Cubic Mo2AgTe4 from first principles

This crystal was modelled from Cr2AgTe4 (Fd-3m) by replacing Cr by Mo.

PBEsol: plane-wave DFT (VASP), gave the structure
PET-OMat-S: machine-learned potential, relaxed for itself
revTPSS: meta-GGA DFT (VASP), at the PBEsol geometry

Computing times, on virtual CPUs of a shared server
Method | k-points | One run
PBEsol (VASP) | 5×5×5 | 2.4 min on 8 CPUs
revTPSS (VASP) | 5×5×5 | 31 min on 4 CPUs
PET-OMat-S | n/a | under 1 s on 1 CPU
One run is the wall time to compute the 14-atom cell from scratch, at fixed geometry with those k-points, plus any analysis of its bands, orbitals and charges, which differs between methods.

A machine-learned potential finds that this structure, once disturbed, distorts and gains at least 100 meV per atom. Bulk Mo2AgTe4 was computed with parallel spins. At its relaxed geometry under PBEsol, one antiparallel start ends about 45 meV per magnetic atom higher, and no other order was tried.

The crystal is cubic (Fd-3m). Its primitive cell in fractional coordinates:
a, b, c = 8.104, 8.104, 8.104 Å; α, β, γ = 60°, 60°, 60°
Mo 0.625 0.625 0.625
Mo 0.125 0.625 0.625
Mo 0.625 0.625 0.125
Mo 0.625 0.125 0.625
Ag 0.25 0.25 0.25
Ag 0 0 0
Te 0.8463 0.3846 0.3846
Te 0.8654 0.8654 0.8654
Te 0.3846 0.3846 0.8463
Te 0.3846 0.8463 0.3846
Te 0.8654 0.8654 0.4037
Te 0.8654 0.4037 0.8654
Te 0.4037 0.8654 0.8654
Te 0.3846 0.3846 0.3846

Property | PBEsol | PET-OMat-S | revTPSS
Formation energy (eV/atom) | 0.143 | 0.072 | n/a
Spin moment per atom (μB) | 0.61 | n/a | 0.69
Volume per atom (Å³) | 26.88 | 28.66 | n/a
Bulk modulus (GPa) | n/a | 43 | n/a

It has no band gap in PBEsol, and the states at the Fermi level are mainly Mo d.

At 0 K, PET-OMat-S finds no imaginary vibration at the zone centre. In PBEsol it is unstable against its elements.